Relaxed structures: BaTiO3

In strained BaTiO3, one Ba atom in 7 was replaced by Rb, Cs or La. All runs used one cell of 35 atoms, in which the atoms and the lattice normal to the strained plane relaxed.

BaTiO3 (R3m), under -1.6% of biaxial strain in the (0001) plane, relaxed in PBE (VASP):
{"group": "R3m", "cell": {"a": 5.647, "c": 7.132}, "sites": [["Ba", "3a", 0, 0, 0.0017], ["O", "9b", 0.1691, 0.3382, 0.318], ["Ti", "3a", 0, 0, 0.5154]]}

Rb substituting for Ba in BaTiO3 (R3m), under -1.6% of biaxial strain in the (0001) plane, 1 in 7, relaxed in PBE (VASP):
{"group": "R3", "cell": {"a": 14.941, "c": 7.126}, "sites": [["Ba", "9b", 0.0471, 0.2373, 0.6675], ["Ba", "9b", 0.1431, 0.7138, 0.9977], ["O", "9b", 0.0236, 0.1184, 0.3503], ["O", "9b", 0.0258, 0.621, 0.3491], ["O", "9b", 0.0711, 0.3555, 0.0171], ["O", "9b", 0.0742, 0.8568, 0.0139], ["O", "9b", 0.1223, 0.0979, 0.676], ["O", "9b", 0.166, 0.8316, 0.3494], ["O", "9b", 0.1871, 0.4499, 0.681], ["Rb", "3a", 0, 0, 0.0001], ["Ti", "3a", 0, 0, 0.4838], ["Ti", "9b", 0.0473, 0.2365, 0.1517], ["Ti", "9b", 0.1442, 0.7139, 0.4858]]}

Cs substituting for Ba in BaTiO3 (R3m), under -1.6% of biaxial strain in the (0001) plane, 1 in 7, relaxed in PBE (VASP):
{"group": "R3", "cell": {"a": 14.941, "c": 7.178}, "sites": [["Ba", "9b", 0.047, 0.2367, 0.668], ["Ba", "9b", 0.144, 0.7137, 0.9956], ["Cs", "3a", 0, 0, 0.0009], ["O", "9b", 0.0237, 0.1188, 0.3535], ["O", "9b", 0.0252, 0.6214, 0.3474], ["O", "9b", 0.0708, 0.3569, 0.0198], ["O", "9b", 0.0764, 0.8555, 0.014], ["O", "9b", 0.1243, 0.0996, 0.6741], ["O", "9b", 0.1656, 0.8318, 0.35], ["O", "9b", 0.1844, 0.4468, 0.6823], ["Ti", "3a", 0, 0, 0.4837], ["Ti", "9b", 0.0477, 0.2385, 0.1512], ["Ti", "9b", 0.1426, 0.7141, 0.4832]]}

La substituting for Ba in BaTiO3 (R3m), under -1.6% of biaxial strain in the (0001) plane, 1 in 7, relaxed in PBE (VASP):
{"group": "R3", "cell": {"a": 14.941, "c": 6.992}, "sites": [["Ba", "9b", 0.0476, 0.809, 0.6599], ["Ba", "9b", 0.1423, 0.428, 0.996], ["La", "3a", 0, 0, 0], ["O", "9b", 0.0002, 0.5002, 0.9938], ["O", "9b", 0.023, 0.4056, 0.3307], ["O", "9b", 0.0232, 0.9072, 0.3195], ["O", "9b", 0.0687, 0.2072, 0.9943], ["O", "9b", 0.0724, 0.7157, 0.9903], ["O", "9b", 0.1163, 0.0233, 0.6659], ["O", "9b", 0.1949, 0.7355, 0.6595], ["Ti", "3a", 0, 0, 0.4971], ["Ti", "9b", 0.0474, 0.8098, 0.161], ["Ti", "9b", 0.1432, 0.4291, 0.4959]]}
